Relaxed structures: Sr

The outermost plane of Sr on both faces of a (10-10) film of Sr was replaced by Ca, Ba or La. The film has 4 atoms in its cell. They relaxed, at the in-plane lattice that an earlier step gave it.

A (10-10) film of Sr, about 7 Å thick, relaxed in PBEsol (Quantum ESPRESSO):
4
Lattice="4.1749 0 0 0 6.9234 0 0 0 17.8257" pbc="T T F"
Sr 2.087 5.193 6.519
Sr 0 1.731 7.823
Sr 0 5.193 10.003
Sr 2.087 1.731 11.307

A (10-10) film of Sr, about 7 Å thick, with Ca for the outermost Sr, relaxed in PBEsol (Quantum ESPRESSO):
4
Lattice="4.1749 0 0 0 6.9234 0 0 0 17.8019" pbc="T T F"
Sr 0 1.731 6.796
Ca 2.087 5.193 7.804
Ca 2.087 1.731 9.998
Sr 0 5.193 11.006

A (10-10) film of Sr, about 7 Å thick, with Ba for the outermost Sr, relaxed in PBEsol (Quantum ESPRESSO):
4
Lattice="4.1749 0 0 0 6.9234 0 0 0 17.8019" pbc="T T F"
Ba 2.087 5.193 6.324
Sr 0 1.731 7.847
Sr 0 5.193 9.955
Ba 2.087 1.731 11.477

A (10-10) film of Sr, about 7 Å thick, with La for the outermost Sr, relaxed in PBEsol (Quantum ESPRESSO):
4
Lattice="4.1749 0 0 0 6.9234 0 0 0 17.8019" pbc="T T F"
Sr 0 1.731 6.652
La 2.087 5.193 8.059
La 2.087 1.731 9.743
Sr 0 5.193 11.149
